Relaxed structures: YSc2In2N5

The amount of C in YSc2In2N5 was varied, by putting it in place of one N atom (site 3 of 5) in cells of 30 and 10 atoms. In each cell the atoms and the lattice relaxed.

C substituting for N (site 3 of 5) in YSc2In2N5 (R3m), 6.67% C, relaxed in PBE (VASP):
30
Lattice="-5.0075 -2.8913 0.0007 -5.0073 2.891 0.0015 1.672 -0.9653 -13.3256" pbc="T T T"
Sc -5.004 -0.964 -13.299
Sc -1.666 -0.965 -13.3
Sc -3.336 1.924 -13.299
N -6.673 -0.002 -12.062
N -3.336 -0.002 -12.064
N 0.003 -0.002 -12.064
In -3.336 -1.929 -10.693
In -5.005 0.962 -10.678
In -1.666 0.962 -10.693
N -5.006 -0.963 -9.327
N -1.666 -0.966 -9.327
N -3.338 1.925 -9.327
Sc -5.006 -2.876 -8.083
Sc -6.689 -0.01 -8.083
Sc -3.322 -0.009 -8.084
N -3.337 -1.928 -6.783
C -5.006 0.963 -6.786
N -1.668 0.962 -6.783
Y -8.33 -0.956 -5.334
Y -5.006 -0.981 -5.335
Y -1.682 -0.956 -5.336
N -6.673 0 -3.922
N -3.339 0.001 -3.924
N 0.001 -0.003 -3.924
In -3.338 -1.928 -2.582
In -5.007 0.963 -2.591
In -1.669 0.964 -2.582
N -5.008 -0.964 -1.193
N -1.669 -0.964 -1.193
N -3.339 1.927 -1.193

C substituting for N (site 3 of 5) in YSc2In2N5 (R3m), 20% C, relaxed in PBE (VASP):
10
Lattice="-3.3333 0 0 -1.6666 -2.8867 0 1.6666 0.9622 13.5712" pbc="T T T"
Sc 0 0 0.024
N -3.333 -1.924 1.264
In -1.667 -0.962 2.636
N 0 0 4.012
Sc -3.333 -1.924 5.248
C -1.667 -0.962 6.667
Y 0 0 8.226
N -3.333 -1.924 9.636
In -1.667 -0.962 10.984
N 0 0 12.372
